Relaxed structures: Sc2TaCo

Biaxial strain was applied to Sc2TaCo in the (010) plane. Positive strain is tensile. Indices refer to the conventional cell of the ordered crystal (Imm2). The atoms and the rest of the lattice relaxed, so that the only stress is the imposed one.

Sc2TaCo (Imm2), relaxed in HSEsol:
{"group": "Imm2", "cell": {"a": 3.188, "b": 4.7, "c": 9.419}, "sites": [["Co", "2b", 0, 0.5, 0.2774], ["Sc", "2a", 0, 0, 0.9986], ["Sc", "2b", 0, 0.5, 0.79], ["Ta", "2a", 0, 0, 0.5832]]}

Sc2TaCo (Imm2), -1% biaxial strain in the (010) plane, relaxed in r2SCAN:
{"group": "Imm2", "cell": {"a": 3.183, "b": 4.762, "c": 9.445}, "sites": [["Co", "2b", 0, 0.5, 0.2764], ["Sc", "2a", 0, 0, 0], ["Sc", "2b", 0, 0.5, 0.7904], ["Ta", "2a", 0, 0, 0.5822]]}

Sc2TaCo (Imm2), -1% biaxial strain in the (010) plane, relaxed in PBEsol:
{"group": "Imm2", "cell": {"a": 3.142, "b": 4.715, "c": 9.368}, "sites": [["Co", "2b", 0, 0.5, 0.2771], ["Sc", "2a", 0, 0, 0.0017], ["Sc", "2b", 0, 0.5, 0.7908], ["Ta", "2a", 0, 0, 0.5795]]}

Sc2TaCo (Imm2), -1% biaxial strain in the (010) plane, relaxed in r2SCAN+rVV10:
{"group": "Imm2", "cell": {"a": 3.17, "b": 4.743, "c": 9.412}, "sites": [["Co", "2b", 0, 0.5, 0.2768], ["Sc", "2a", 0, 0, 0.0003], ["Sc", "2b", 0, 0.5, 0.7904], ["Ta", "2a", 0, 0, 0.5815]]}

Sc2TaCo (Imm2), -1% biaxial strain in the (010) plane, relaxed in HSE06:
{"group": "Imm2", "cell": {"a": 3.183, "b": 4.763, "c": 9.421}, "sites": [["Co", "2b", 0, 0.5, 0.2781], ["Sc", "2a", 0, 0, 0.9988], ["Sc", "2b", 0, 0.5, 0.7902], ["Ta", "2a", 0, 0, 0.582]]}

Sc2TaCo (Imm2), -1% biaxial strain in the (010) plane, relaxed in HSEsol:
{"group": "Imm2", "cell": {"a": 3.156, "b": 4.718, "c": 9.325}, "sites": [["Co", "2b", 0, 0.5, 0.2785], ["Sc", "2a", 0, 0, 0.9987], ["Sc", "2b", 0, 0.5, 0.79], ["Ta", "2a", 0, 0, 0.5818]]}

Sc2TaCo (Imm2), +1% biaxial strain in the (010) plane, relaxed in r2SCAN:
{"group": "Imm2", "cell": {"a": 3.247, "b": 4.715, "c": 9.636}, "sites": [["Co", "2b", 0, 0.5, 0.2739], ["Sc", "2a", 0, 0, 0], ["Sc", "2b", 0, 0.5, 0.7902], ["Ta", "2a", 0, 0, 0.585]]}

Sc2TaCo (Imm2), +1% biaxial strain in the (010) plane, relaxed in PBEsol:
{"group": "Imm2", "cell": {"a": 3.205, "b": 4.665, "c": 9.557}, "sites": [["Co", "2b", 0, 0.5, 0.2746], ["Sc", "2a", 0, 0, 0.0015], ["Sc", "2b", 0, 0.5, 0.7906], ["Ta", "2a", 0, 0, 0.5824]]}

Sc2TaCo (Imm2), +1% biaxial strain in the (010) plane, relaxed in r2SCAN+rVV10:
{"group": "Imm2", "cell": {"a": 3.234, "b": 4.698, "c": 9.602}, "sites": [["Co", "2b", 0, 0.5, 0.2744], ["Sc", "2a", 0, 0, 0.0003], ["Sc", "2b", 0, 0.5, 0.7903], ["Ta", "2a", 0, 0, 0.5842]]}

Sc2TaCo (Imm2), +1% biaxial strain in the (010) plane, relaxed in HSE06:
{"group": "Imm2", "cell": {"a": 3.248, "b": 4.727, "c": 9.611}, "sites": [["Co", "2b", 0, 0.5, 0.2759], ["Sc", "2a", 0, 0, 0.9987], ["Sc", "2b", 0, 0.5, 0.79], ["Ta", "2a", 0, 0, 0.5845]]}

Sc2TaCo (Imm2), +1% biaxial strain in the (010) plane, relaxed in HSEsol:
{"group": "Imm2", "cell": {"a": 3.22, "b": 4.68, "c": 9.513}, "sites": [["Co", "2b", 0, 0.5, 0.2763], ["Sc", "2a", 0, 0, 0.9985], ["Sc", "2b", 0, 0.5, 0.7899], ["Ta", "2a", 0, 0, 0.5844]]}

Sc2TaCo (Imm2), +2% biaxial strain in the (010) plane, relaxed in r2SCAN:
{"group": "Imm2", "cell": {"a": 3.279, "b": 4.692, "c": 9.731}, "sites": [["Co", "2b", 0, 0.5, 0.2724], ["Sc", "2a", 0, 0, 0.0002], ["Sc", "2b", 0, 0.5, 0.7901], ["Ta", "2a", 0, 0, 0.5864]]}

Sc2TaCo (Imm2), +2% biaxial strain in the (010) plane, relaxed in PBEsol:
{"group": "Imm2", "cell": {"a": 3.237, "b": 4.64, "c": 9.652}, "sites": [["Co", "2b", 0, 0.5, 0.2731], ["Sc", "2a", 0, 0, 0.0016], ["Sc", "2b", 0, 0.5, 0.7904], ["Ta", "2a", 0, 0, 0.584]]}

Sc2TaCo (Imm2), +2% biaxial strain in the (010) plane, relaxed in r2SCAN+rVV10:
{"group": "Imm2", "cell": {"a": 3.267, "b": 4.675, "c": 9.697}, "sites": [["Co", "2b", 0, 0.5, 0.273], ["Sc", "2a", 0, 0, 0.0004], ["Sc", "2b", 0, 0.5, 0.7901], ["Ta", "2a", 0, 0, 0.5856]]}

Sc2TaCo (Imm2), +2% biaxial strain in the (010) plane, relaxed in HSE06:
{"group": "Imm2", "cell": {"a": 3.28, "b": 4.706, "c": 9.706}, "sites": [["Co", "2b", 0, 0.5, 0.2747], ["Sc", "2a", 0, 0, 0.9988], ["Sc", "2b", 0, 0.5, 0.7899], ["Ta", "2a", 0, 0, 0.5857]]}

Sc2TaCo (Imm2), +2% biaxial strain in the (010) plane, relaxed in HSEsol:
{"group": "Imm2", "cell": {"a": 3.252, "b": 4.657, "c": 9.607}, "sites": [["Co", "2b", 0, 0.5, 0.275], ["Sc", "2a", 0, 0, 0.9986], ["Sc", "2b", 0, 0.5, 0.7898], ["Ta", "2a", 0, 0, 0.5856]]}

Sc2TaCo (Imm2), +2% biaxial strain in the (010) plane, other dimensions held, relaxed in r2SCAN:
{"group": "Imm2", "cell": {"a": 3.279, "b": 4.738, "c": 9.731}, "sites": [["Co", "2b", 0, 0.5, 0.2724], ["Sc", "2a", 0, 0, 0.9998], ["Sc", "2b", 0, 0.5, 0.79], ["Ta", "2a", 0, 0, 0.5869]]}

Sc2TaCo (Imm2), +2% biaxial strain in the (010) plane, other dimensions held, relaxed in PBEsol:
{"group": "Imm2", "cell": {"a": 3.237, "b": 4.69, "c": 9.652}, "sites": [["Co", "2b", 0, 0.5, 0.2731], ["Sc", "2a", 0, 0, 0.0011], ["Sc", "2b", 0, 0.5, 0.7904], ["Ta", "2a", 0, 0, 0.5845]]}

Sc2TaCo (Imm2), +2% biaxial strain in the (010) plane, other dimensions held, relaxed in r2SCAN+rVV10:
{"group": "Imm2", "cell": {"a": 3.267, "b": 4.721, "c": 9.697}, "sites": [["Co", "2b", 0, 0.5, 0.273], ["Sc", "2a", 0, 0, 0.9999], ["Sc", "2b", 0, 0.5, 0.7901], ["Ta", "2a", 0, 0, 0.5861]]}

Sc2TaCo (Imm2), +2% biaxial strain in the (010) plane, other dimensions held, relaxed in HSE06:
{"group": "Imm2", "cell": {"a": 3.28, "b": 4.745, "c": 9.706}, "sites": [["Co", "2b", 0, 0.5, 0.2747], ["Sc", "2a", 0, 0, 0.9984], ["Sc", "2b", 0, 0.5, 0.7899], ["Ta", "2a", 0, 0, 0.5861]]}

Sc2TaCo (Imm2), +2% biaxial strain in the (010) plane, other dimensions held, relaxed in HSEsol:
{"group": "Imm2", "cell": {"a": 3.252, "b": 4.7, "c": 9.607}, "sites": [["Co", "2b", 0, 0.5, 0.275], ["Sc", "2a", 0, 0, 0.9982], ["Sc", "2b", 0, 0.5, 0.7898], ["Ta", "2a", 0, 0, 0.5861]]}
